MnCo3Cr8O16 (P-4m2)

The starting structure is that of MgFe3Cr8O16 (P-4m2), with Fe replaced by Co, and Mg replaced by Mn.

Method
VASP relaxed the atoms and the lattice in PBE+U, with PBE PAW potentials (O, Cr_pv, Mn_pv, Co), a 520 eV cutoff, Gaussian smearing of 0.05 eV, U = 3.7 eV on Cr d, U = 3.9 eV on Mn d, U = 3.32 eV on Co d and 4×4×3 k-points along the computed cell's own vectors. r2SCAN was run once at that geometry, with no U, from the same starting spins. Its potential for Cr has the 3p shell in the core. The spins are collinear and spin–orbit coupling is left out, so no moment has an orbital part. An atom's moment is the part within a sphere round it, so the atoms' moments needn't add up to the cell's. In a test, such moments on V to Ni lay typically 0.2 to 0.4 μB from measured ordered moments. In a test, a search of spin orders like the one below ended with antiparallel spins for three in four known antiferromagnets, and with parallel ones for seven in eight ferromagnets.

Computing times, on virtual CPUs of a shared Intel Xeon server
Method | k-points | Work | Runs | Total CPU time
PBE+U (VASP) | 4×4×3 | 1 cell of 28 atoms, relaxed | 6 | 3.4 h
r2SCAN (VASP) | 4×4×3 | 1 cell of 28 atoms, fixed geometry | 1 | 69 min
A total includes any relaxation, mostly from another method's geometry, and further runs for band edges, spin states, other properties or references, whose cells and meshes can differ.

The PBE+U formation energy is against the pure elements, each relaxed by the same method but with no U on Cr, Mn or Co. It includes the fitted corrections of Wang et al. (2021) that the Materials Project uses: −0.687 eV for each O, −1.999 eV for each Cr, −1.668 eV for each Mn and −1.638 eV for each Co. In a test on known compounds, such values lay typically 0.05 eV per atom from measured enthalpies, and over 0.18 in one case of ten. It doesn't show whether the crystal is stable against other compounds.

Structure
The crystal is tetragonal (P-4m2). Its 28-atom cell in fractional coordinates:
a, b, c = 6.009, 6.009, 8.502 Å; α, β, γ = 90°, 90°, 90°
O 0.7277 0 0.1348
O 0.2219 0.5 0.6407
O 0.2723 0 0.1348
O 0.7781 0.5 0.6407
O 0.5 0.7781 0.3593
O 0 0.2723 0.8652
O 0.5 0.2219 0.3593
O 0 0.7277 0.8652
O 0.2734 0.5 0.1143
O 0.7719 0 0.6129
O 0.7266 0.5 0.1143
O 0.2281 0 0.6129
O 0.5 0.7266 0.8857
O 0 0.2281 0.3871
O 0.5 0.2734 0.8857
O 0 0.7719 0.3871
Cr 0.2492 0 0.3733
Cr 0.7511 0.5 0.8766
Cr 0.7508 0 0.3733
Cr 0.2489 0.5 0.8766
Cr 0.5 0.2489 0.1234
Cr 0 0.7508 0.6267
Cr 0.5 0.7511 0.1234
Cr 0 0.2492 0.6267
Mn 0.5 0.5 0.5
Co 0 0 0
Co 0.5 0 0.7502
Co 0 0.5 0.2498

Spin moments in μB, in the same order of atoms:
PBE+U: −0.07 −0.05 −0.07 −0.05 −0.05 −0.07 −0.05 −0.07 −0.07 −0.07 −0.07 −0.07 −0.07 −0.07 −0.07 −0.07 2.94 2.94 2.94 2.94 2.94 2.94 2.94 2.94 −4.55 −2.67 −2.67 −2.67
r2SCAN: −0.06 −0.03 −0.06 −0.03 −0.03 −0.06 −0.03 −0.06 −0.06 −0.06 −0.06 −0.06 −0.06 −0.06 −0.06 −0.06 2.87 2.87 2.87 2.87 2.87 2.87 2.87 2.87 −4.42 −2.60 −2.60 −2.60

Results
Property | Method and value
Net spin moment of the 28-atom cell | PBE+U gives 10.00 μB, r2SCAN gives 10.00 μB
Formation energy | PBE+U gives −2.183 eV/atom
Volume | PBE+U gives 10.96 Å³ per atom

In PBE+U the state given has antiparallel spins that don't cancel, and a gap at the computed k-points. Its spins started with sizes of 4 μB on Cr, 5 μB on Mn and 4 μB on Co. The crystal was first relaxed from a start with parallel spins, and two other patterns of signs were then tried at that geometry. The lower lay 27 meV per atom of Co, Cr or Mn below the first state, so it was relaxed in its turn and is the one given. The first had parallel spins, with a net moment of 38.00 μB for this cell. An order that wasn't tried may lie lower. The relaxation kept the symmetry of the atoms and their starting spins. Any distortions of under 0.02 Å were then averaged out.